Crystal record: Rb2IrCl2Br4 (I4/mmm)

This crystal was derived from Cs2RuCl2Br4 (I4/mmm) by replacing Ru by Ir, then replacing Cs by Rb.

Method
r2SCAN: meta-GGA DFT (VASP), gave the structure
PBEsol: plane-wave DFT (VASP), relaxed for itself
SevenNet-0: machine-learned potential, relaxed for itself

Computing times, on virtual CPUs of a shared Intel Xeon server
Method | k-points | One run
r2SCAN (VASP) | 6×6×6 | not given
r2SCAN (GPAW) | 6×6×6 | 5.4 min on 8 CPUs
PBEsol (VASP) | 6×6×6 | not given
MS-PBEl (VASP) | 6×6×6 | not given
SevenNet-0 | n/a | under 1 s on 1 CPU
One run is the wall time to compute the 9-atom cell from scratch, at fixed geometry with those k-points, plus any analysis of its bands, orbitals and charges, which differs between methods.

r2SCAN tends to overstate a metal's moments. r2SCAN often misses the gap of magnetic compounds like this one. The formation energy's elemental references include the Br2 molecule. The density of states is a broadened average over interpolated bands, and can be 20% or more from the value at the Fermi level itself. Bulk Rb2IrCl2Br4 was computed with parallel spins. At its relaxed geometry under PBEsol, one antiparallel start ends about 15 meV per magnetic atom higher, and no other order was tried. A review of the runs doubts the spin moment per atom from PBEsol (VASP), as the smearing may have much effect on the result.

Properties
Property | Method and value
Formation energy (eV/atom) | r2SCAN gives −1.310, PBEsol gives −1.154, SevenNet-0 gives −1.189
Spin moment per atom (μB) | r2SCAN gives 0.11, PBEsol gives 0.10
Volume per atom (Å³) | r2SCAN gives 30.32, PBEsol gives 29.11, SevenNet-0 gives 33.18
Density of states at E_F (states/eV per atom) | r2SCAN gives 0.65, PBEsol gives 0.77

It has no band gap in r2SCAN, and the states at the Fermi level are mainly Ir d and Br p. The hybrid HSE06 in the program VASP has no result, as it failed a test of convergence.

Stability
At 0 K, SevenNet-0 finds a vibration that is very soft or unstable.

Structure
Tetragonal, I4/mmm (No. 139), with a = 7.282 Å, c = 10.292 Å
Cl 4e (0, 0, 0.2274)
Br 8h (0.241, 0.241, 0)
Ir 2a (0, 0, 0)
Rb 4d (0, 1/2, 1/4)